Relaxed structures: CuAlSe2

The amount of Ag in CuAlSe2 was varied, by putting it in place of one Cu atom in cells of 40 and 16 atoms. In each cell the atoms and the lattice relaxed.

CuAlSe2 (I-42d), relaxed in vdW-DF3-opt2 (Quantum ESPRESSO):
{"group": "I-42d", "cell": {"a": 5.599, "c": 11.084}, "sites": [["Al", "4b", 0, 0, 0.5], ["Cu", "4a", 0, 0, 0], ["Se", "8d", 0.2497, 0.25, 0.125]]}

Ag substituting for Cu in CuAlSe2 (I-42d), 10% Ag, relaxed in HSE06 (our DFT code):
{"group": "I-4", "cell": {"a": 12.674, "c": 11.06}, "sites": [["Ag", "2d", 0, 0.5, 0.75], ["Al", "2a", 0, 0, 0], ["Al", "2c", 0, 0.5, 0.25], ["Al", "8g", 0.0991, 0.1976, 0.7501], ["Al", "8g", 0.1002, 0.702, 0.498], ["Cu", "2b", 0, 0, 0.5], ["Cu", "8g", 0.0996, 0.7031, 0.0043], ["Cu", "8g", 0.1015, 0.2009, 0.2492], ["Se", "8g", 0.0478, 0.8516, 0.8759], ["Se", "8g", 0.0507, 0.8491, 0.373], ["Se", "8g", 0.0523, 0.3535, 0.125], ["Se", "8g", 0.0526, 0.3381, 0.6162], ["Se", "8g", 0.2454, 0.2525, 0.8736]]}

Ag substituting for Cu in CuAlSe2 (I-42d), 10% Ag, relaxed in PBEsol (our DFT code):
{"group": "I-4", "cell": {"a": 12.484, "c": 11.054}, "sites": [["Ag", "2d", 0, 0.5, 0.75], ["Al", "2a", 0, 0, 0], ["Al", "2c", 0, 0.5, 0.25], ["Al", "8g", 0.0986, 0.1976, 0.7498], ["Al", "8g", 0.1004, 0.702, 0.4978], ["Cu", "2b", 0, 0, 0.5], ["Cu", "8g", 0.0999, 0.7038, 0.005], ["Cu", "8g", 0.1014, 0.2008, 0.2492], ["Se", "8g", 0.0469, 0.8512, 0.3732], ["Se", "8g", 0.0503, 0.3495, 0.1252], ["Se", "8g", 0.0518, 0.8496, 0.8759], ["Se", "8g", 0.0549, 0.3415, 0.6152], ["Se", "8g", 0.2489, 0.2507, 0.8729]]}

Ag substituting for Cu in CuAlSe2 (I-42d), 10% Ag, relaxed in r2SCAN (our DFT code):
{"group": "I-4", "cell": {"a": 12.582, "c": 11.065}, "sites": [["Ag", "2d", 0, 0.5, 0.75], ["Al", "2a", 0, 0, 0], ["Al", "2c", 0, 0.5, 0.25], ["Al", "8g", 0.0988, 0.1975, 0.75], ["Al", "8g", 0.1002, 0.7022, 0.4978], ["Cu", "2b", 0, 0, 0.5], ["Cu", "8g", 0.0997, 0.7035, 0.0048], ["Cu", "8g", 0.1016, 0.2009, 0.2491], ["Se", "8g", 0.0488, 0.8501, 0.3729], ["Se", "8g", 0.0496, 0.8506, 0.876], ["Se", "8g", 0.0514, 0.3517, 0.1251], ["Se", "8g", 0.0538, 0.3389, 0.6152], ["Se", "8g", 0.2469, 0.2517, 0.8733]]}

Ag substituting for Cu in CuAlSe2 (I-42d), 10% Ag, relaxed in vdW-DF3-opt2 (Quantum ESPRESSO):
{"group": "I-4", "cell": {"a": 12.586, "c": 11.105}, "sites": [["Ag", "2d", 0, 0.5, 0.75], ["Al", "2a", 0, 0, 0], ["Al", "2c", 0, 0.5, 0.25], ["Al", "8g", 0.0986, 0.1976, 0.7499], ["Al", "8g", 0.1004, 0.7021, 0.4979], ["Cu", "2b", 0, 0, 0.5], ["Cu", "8g", 0.0996, 0.7039, 0.0051], ["Cu", "8g", 0.1014, 0.2009, 0.2493], ["Se", "8g", 0.0478, 0.8507, 0.3731], ["Se", "8g", 0.0508, 0.3505, 0.1252], ["Se", "8g", 0.0509, 0.8501, 0.8758], ["Se", "8g", 0.0545, 0.3404, 0.6151], ["Se", "8g", 0.2479, 0.2512, 0.8731]]}

Ag substituting for Cu in CuAlSe2 (I-42d), 25% Ag, relaxed in HSE06 (our DFT code):
16
Lattice="-2.8583 2.86 -5.5332 -2.8583 2.86 5.5332 5.7205 5.724 0" pbc="T T T"
Cu -2.857 5.721 -2.763
Al 0.003 8.583 -2.751
Se -1.42 4.231 -1.408
Se 1.365 7.264 -1.285
Cu -0.009 0.072 -0.001
Al -2.838 2.883 0
Cu 0.011 5.65 -0.001
Al -2.876 8.559 0
Se -4.18 4.379 1.297
Se -1.535 7.063 1.297
Se 1.493 4.28 1.399
Se 4.23 7.166 1.399
Al -2.857 5.721 2.753
Ag 0.003 8.583 2.759
Se -1.436 4.351 4.125
Se 1.499 7.042 4.248

Ag substituting for Cu in CuAlSe2 (I-42d), 25% Ag, relaxed in PBEsol (our DFT code):
16
Lattice="-2.8133 2.815 -5.5362 -2.8133 2.815 5.5362 5.6319 5.6353 0" pbc="T T T"
Cu -2.812 5.631 -2.766
Al 0.004 8.449 -2.751
Se -1.399 4.22 -1.414
Se 1.335 7.099 -1.276
Cu -0.005 0.082 -0.002
Al -2.791 2.839 0
Cu 0.008 5.55 -0.002
Se -4.164 4.318 1.292
Se -1.461 6.944 1.292
Se -1.41 1.42 1.402
Se 1.412 4.212 1.402
Al -2.812 5.631 2.753
Ag 0.004 8.449 2.762
Se -1.412 4.228 4.122
Se 1.486 6.984 4.26
Al -0.02 5.609 5.536

Ag substituting for Cu in CuAlSe2 (I-42d), 25% Ag, relaxed in r2SCAN (our DFT code):
16
Lattice="-2.8384 2.8403 -5.5367 -2.8384 2.8403 5.5367 5.6821 5.6859 0" pbc="T T T"
Cu -2.837 5.682 -2.767
Al 0.004 8.525 -2.75
Se -1.409 4.227 -1.413
Se 1.349 7.197 -1.275
Cu -0.009 0.079 -0.002
Al -2.816 2.866 0
Cu 0.011 5.604 -0.002
Al -2.858 8.497 0
Se -4.168 4.358 1.291
Se -1.506 7.005 1.291
Se 1.458 4.251 1.401
Se 4.227 7.118 1.401
Al -2.837 5.682 2.753
Ag 0.004 8.525 2.761
Se -1.427 4.296 4.124
Se 1.497 7.012 4.261

Ag substituting for Cu in CuAlSe2 (I-42d), 25% Ag, relaxed in vdW-DF3-opt2 (Quantum ESPRESSO):
16
Lattice="-2.8378 2.84 -5.559 -2.8378 2.84 5.559 5.6814 5.6858 0" pbc="T T T"
Cu -2.836 5.681 -2.775
Al 0.004 8.524 -2.761
Se -1.409 4.243 -1.42
Se 1.349 7.177 -1.281
Cu -0.011 0.087 -0.002
Al -2.816 2.866 0
Cu 0.014 5.596 -0.002
Al -2.857 8.497 0
Se -4.187 4.36 1.294
Se -1.486 7.003 1.294
Se 1.441 4.248 1.41
Se 4.243 7.121 1.41
Al -2.836 5.681 2.763
Ag 0.004 8.524 2.77
Se -1.426 4.28 4.139
Se 1.497 7.032 4.278
